Cu3Sc2AlO6 (C2/m)

This crystal was derived from Cu3In2AlO6 (C2/m; itself made from CuInO2 by substitution) by replacing In by Sc.

VASP relaxed the cell in PBE, with PBE PAW potentials (O, Al, Sc_sv, Cu), a 520 eV cutoff, Gaussian smearing of 0.02 eV. That geometry also served for the hybrid PBE0 (VASP). A copy was also relaxed with the machine-learned potential SevenNet-0.

Computing times, on virtual CPUs of a shared server
Method | k-points | One run
PBE (VASP) | 5×5×4 | 4.7 min on 1 CPU
mBJ (VASP) | 5×5×4 | 18 min on 2 CPUs
PBE0 (VASP) | 3×3×2 | 6.2 min on 6 CPUs
SevenNet-0 | n/a | under 1 s on 1 CPU
One run is the wall time to compute the 12-atom cell from scratch, at fixed geometry with those k-points, plus any analysis of its bands, orbitals and charges, which differs between methods.

The PBE0 k-mesh misses a band edge, which was reached by a step of 0.16 eV along the PBE bands.

The crystal is monoclinic, C2/m (No. 12), with a = 5.423 Å, b = 9.400 Å, c = 5.990 Å, β = 107.7°. Its sites are O 8j (0.095, 0.154, 0.325), 4i (0.633, 0, 0.324); Al 2c (0, 0, 1/2); Cu 4g (0, 0.154, 0), 2b (0, 1/2, 0); Sc 4h (0, 0.333, 1/2). Sc has 6 O at 2.13 Å; Al has 6 O at 1.95 Å.

Property | Method and value
Band gap (eV) | PBE gives 2.18, PBE0 gives 4.38
Formation energy (eV/atom) | PBE gives −2.252, SevenNet-0 gives −2.290
Volume per atom (Å³) | PBE gives 12.12, SevenNet-0 gives 12.10
Bulk modulus (GPa) | SevenNet-0 gives 139
Highest TO phonon at Γ (cm⁻¹) | PBE gives 686, SevenNet-0 gives 680

In PBE the gap is indirect; the valence edge is mainly Cu d; the conduction edge is mainly Sc d.

At 0 K, PBE finds no imaginary vibration at the zone centre, though SevenNet-0 finds a vibration that is very soft or unstable.